Relaxed structures: NaSnF2Cl

In NaSnF2Cl, every Cl atom was replaced by Br or I. Each began in the structure of NaSnF2Cl, and the atoms and the lattice relaxed within its symmetry.

NaSnF2Cl (P21/m), relaxed in HSE06 (VASP):
{"group": "P2_1/m", "cell": {"a": 6.301, "b": 3.956, "c": 8.05, "beta": 100.78}, "sites": [["Cl", "2e", 0.4139, 0.25, 0.6806], ["F", "2e", 0.0021, 0.25, 0.347], ["F", "2e", 0.0257, 0.25, 0.8911], ["Na", "2e", 0.1882, 0.75, 0.4206], ["Sn", "2e", 0.2159, 0.75, 0.8817]]}

NaSnF2Cl (P21/m), relaxed in PBEsol (GPAW):
{"group": "P2_1/m", "cell": {"a": 6.183, "b": 3.959, "c": 7.87, "beta": 101.26}, "sites": [["Cl", "2e", 0.4134, 0.25, 0.6823], ["F", "2e", 0.0037, 0.25, 0.3443], ["F", "2e", 0.0291, 0.25, 0.8976], ["Na", "2e", 0.1872, 0.75, 0.4201], ["Sn", "2e", 0.2225, 0.75, 0.8897]]}

NaSnF2Cl (P21/m), relaxed in r2SCAN (VASP):
{"group": "P2_1/m", "cell": {"a": 6.191, "b": 3.94, "c": 7.918, "beta": 100.87}, "sites": [["Cl", "2e", 0.4109, 0.25, 0.675], ["F", "2e", 0.0035, 0.25, 0.345], ["F", "2e", 0.0254, 0.25, 0.8935], ["Na", "2e", 0.1832, 0.75, 0.4206], ["Sn", "2e", 0.2219, 0.75, 0.8865]]}

NaSnF2Br (P21/m), relaxed in HSE06 (VASP):
{"group": "P2_1/m", "cell": {"a": 6.686, "b": 4.031, "c": 8.076, "beta": 101.85}, "sites": [["Br", "2e", 0.4231, 0.25, 0.6911], ["F", "2e", 0.0004, 0.25, 0.3502], ["F", "2e", 0.023, 0.25, 0.8868], ["Na", "2e", 0.1727, 0.75, 0.416], ["Sn", "2e", 0.2026, 0.75, 0.8852]]}

NaSnF2Br (P21/m), relaxed in r2SCAN (VASP):
{"group": "P2_1/m", "cell": {"a": 6.576, "b": 4.0, "c": 7.984, "beta": 101.94}, "sites": [["Br", "2e", 0.4199, 0.25, 0.6843], ["F", "2e", 0.0013, 0.25, 0.3486], ["F", "2e", 0.0215, 0.25, 0.8887], ["Na", "2e", 0.1711, 0.75, 0.4165], ["Sn", "2e", 0.2075, 0.75, 0.8891]]}

NaSnF2I (P21/m), relaxed in PBEsol (GPAW):
{"group": "P2_1/m", "cell": {"a": 7.085, "b": 4.138, "c": 7.939, "beta": 102.94}, "sites": [["F", "2e", 0.0016, 0.25, 0.3535], ["F", "2e", 0.0226, 0.25, 0.8886], ["I", "2e", 0.435, 0.25, 0.7079], ["Na", "2e", 0.1497, 0.75, 0.4105], ["Sn", "2e", 0.1906, 0.75, 0.8952]]}

NaSnF2I (P21/m), relaxed in r2SCAN (VASP):
{"group": "P2_1/m", "cell": {"a": 7.143, "b": 4.134, "c": 8.023, "beta": 102.77}, "sites": [["F", "2e", 0.0002, 0.25, 0.3542], ["F", "2e", 0.0193, 0.25, 0.883], ["I", "2e", 0.4298, 0.25, 0.7017], ["Na", "2e", 0.1455, 0.75, 0.4088], ["Sn", "2e", 0.189, 0.75, 0.8915]]}

NaSnF2Br (P21/m), held on the lattice of NaSnF2Cl, relaxed in HSE06 (VASP):
{"group": "P2_1/m", "cell": {"a": 6.303, "b": 3.956, "c": 8.047, "beta": 100.76}, "sites": [["Br", "2e", 0.4244, 0.25, 0.6815], ["F", "2e", 0.0019, 0.75, 0.6572], ["F", "2e", 0.0254, 0.25, 0.8923], ["Na", "2e", 0.1644, 0.75, 0.4129], ["Sn", "2e", 0.2186, 0.75, 0.8897]]}

NaSnF2Br (P21/m), held on the lattice of NaSnF2Cl, relaxed in PBEsol (GPAW):
{"group": "P2_1/m", "cell": {"a": 6.182, "b": 3.958, "c": 7.872, "beta": 101.25}, "sites": [["Br", "2e", 0.423, 0.25, 0.6808], ["F", "2e", 0.0003, 0.25, 0.3396], ["F", "2e", 0.03, 0.25, 0.899], ["Na", "2e", 0.1636, 0.75, 0.414], ["Sn", "2e", 0.2256, 0.75, 0.8976]]}

NaSnF2Br (P21/m), held on the lattice of NaSnF2Cl, relaxed in r2SCAN (VASP):
{"group": "P2_1/m", "cell": {"a": 6.19, "b": 3.94, "c": 7.916, "beta": 100.86}, "sites": [["Br", "2e", 0.4206, 0.25, 0.6756], ["F", "2e", 0.0005, 0.25, 0.3408], ["F", "2e", 0.0249, 0.25, 0.8944], ["Na", "2e", 0.1612, 0.75, 0.4128], ["Sn", "2e", 0.2243, 0.75, 0.8942]]}
